Relaxed structures: NaLaHf2O6

Biaxial strain was applied to NaLaHf2O6 in the (110) plane. Positive strain is tensile. The atoms and the rest of the lattice relaxed, so that the only stress is the imposed one.

NaLaHf2O6 (I-42m), -2% biaxial strain in the (110) plane, relaxed in r2SCAN (VASP):
{"group": "Fmm2", "cell": {"a": 7.836, "b": 8.093, "c": 8.075}, "sites": [["Hf", "8b", 0.25, 0.25, 0.2494], ["La", "4a", 0, 0, 0.4987], ["Na", "4a", 0, 0, 0.0016], ["O", "8b", 0.25, 0.25, 0.4999], ["O", "8c", 0, 0.1824, 0.2598], ["O", "8d", 0.1863, 0, 0.7408]]}

NaLaHf2O6 (I-42m), -2% biaxial strain in the (110) plane, relaxed in PBE (VASP):
{"group": "Fmm2", "cell": {"a": 7.897, "b": 8.157, "c": 8.136}, "sites": [["Hf", "8b", 0.25, 0.25, 0.2507], ["La", "4a", 0, 0, 0.5012], ["Na", "4a", 0, 0, 0.9985], ["O", "8b", 0.25, 0.25, 0.0001], ["O", "8c", 0, 0.1823, 0.7379], ["O", "8d", 0.1861, 0, 0.2615]]}

NaLaHf2O6 (I-42m), -1% biaxial strain in the (110) plane, relaxed in r2SCAN (VASP):
{"group": "Fmm2", "cell": {"a": 7.916, "b": 8.043, "c": 8.157}, "sites": [["Hf", "8b", 0.25, 0.25, 0.2503], ["La", "4a", 0, 0, 0.5006], ["Na", "4a", 0, 0, 0.9997], ["O", "8b", 0.25, 0.25, 0.5], ["O", "8c", 0, 0.1842, 0.7387], ["O", "8d", 0.186, 0, 0.2608]]}

NaLaHf2O6 (I-42m), -1% biaxial strain in the (110) plane, relaxed in PBE (VASP):
{"group": "Fmm2", "cell": {"a": 7.977, "b": 8.106, "c": 8.219}, "sites": [["Hf", "8b", 0.25, 0.25, 0.2504], ["La", "4a", 0, 0, 0.5006], ["Na", "4a", 0, 0, 0.9993], ["O", "8b", 0.25, 0.25, 0], ["O", "8c", 0, 0.184, 0.7364], ["O", "8d", 0.1858, 0, 0.2632]]}

NaLaHf2O6 (I-42m), +1% biaxial strain in the (110) plane, relaxed in r2SCAN (VASP):
{"group": "Fmm2", "cell": {"a": 7.951, "b": 8.076, "c": 8.322}, "sites": [["Hf", "8b", 0.25, 0.25, 0.2494], ["La", "4a", 0, 0, 0.4993], ["Na", "4a", 0, 0, 0.0022], ["O", "8b", 0.25, 0.25, 0.4999], ["O", "8c", 0, 0.1855, 0.2642], ["O", "8d", 0.1873, 0, 0.7357]]}

NaLaHf2O6 (I-42m), +1% biaxial strain in the (110) plane, relaxed in PBE (VASP):
{"group": "Fmm2", "cell": {"a": 8.011, "b": 8.138, "c": 8.385}, "sites": [["Hf", "8b", 0.25, 0.25, 0.2494], ["La", "4a", 0, 0, 0.4994], ["Na", "4a", 0, 0, 0.0003], ["O", "8b", 0.25, 0.25, 0.0001], ["O", "8c", 0, 0.1855, 0.2669], ["O", "8d", 0.187, 0, 0.7337]]}

NaLaHf2O6 (I-42m), +2% biaxial strain in the (110) plane, relaxed in r2SCAN (VASP):
{"group": "Fmm2", "cell": {"a": 7.907, "b": 8.156, "c": 8.405}, "sites": [["Hf", "8b", 0.25, 0.25, 0.2487], ["La", "4a", 0, 0, 0.4987], ["Na", "4a", 0, 0, 0.0004], ["O", "8b", 0.25, 0.25, 0.0003], ["O", "8c", 0, 0.1857, 0.2668], ["O", "8d", 0.1885, 0, 0.7346]]}

NaLaHf2O6 (I-42m), +2% biaxial strain in the (110) plane, relaxed in PBE (VASP):
{"group": "Fmm2", "cell": {"a": 7.966, "b": 8.219, "c": 8.468}, "sites": [["Hf", "8b", 0.25, 0.25, 0.2485], ["La", "4a", 0, 0, 0.499], ["Na", "4a", 0, 0, 0.9995], ["O", "8b", 0.25, 0.25, 0.0005], ["O", "8c", 0, 0.1856, 0.2691], ["O", "8d", 0.1882, 0, 0.7326]]}

NaLaHf2O6 (I-42m), +2% biaxial strain in the (110) plane, other dimensions held, relaxed in r2SCAN (VASP):
{"group": "Fmm2", "cell": {"a": 7.996, "b": 8.156, "c": 8.405}, "sites": [["Hf", "8b", 0.25, 0.25, 0.2492], ["La", "4a", 0, 0, 0.4992], ["Na", "4a", 0, 0, 0], ["O", "8b", 0.25, 0.25, 0.0003], ["O", "8c", 0, 0.1877, 0.2669], ["O", "8d", 0.1894, 0, 0.7341]]}

NaLaHf2O6 (I-42m), +2% biaxial strain in the (110) plane, other dimensions held, relaxed in PBE (VASP):
{"group": "Fmm2", "cell": {"a": 8.058, "b": 8.219, "c": 8.468}, "sites": [["Hf", "8b", 0.25, 0.25, 0.2491], ["La", "4a", 0, 0, 0.4994], ["Na", "4a", 0, 0, 0.9995], ["O", "8b", 0.25, 0.25, 0.0004], ["O", "8c", 0, 0.1875, 0.269], ["O", "8d", 0.189, 0, 0.732]]}
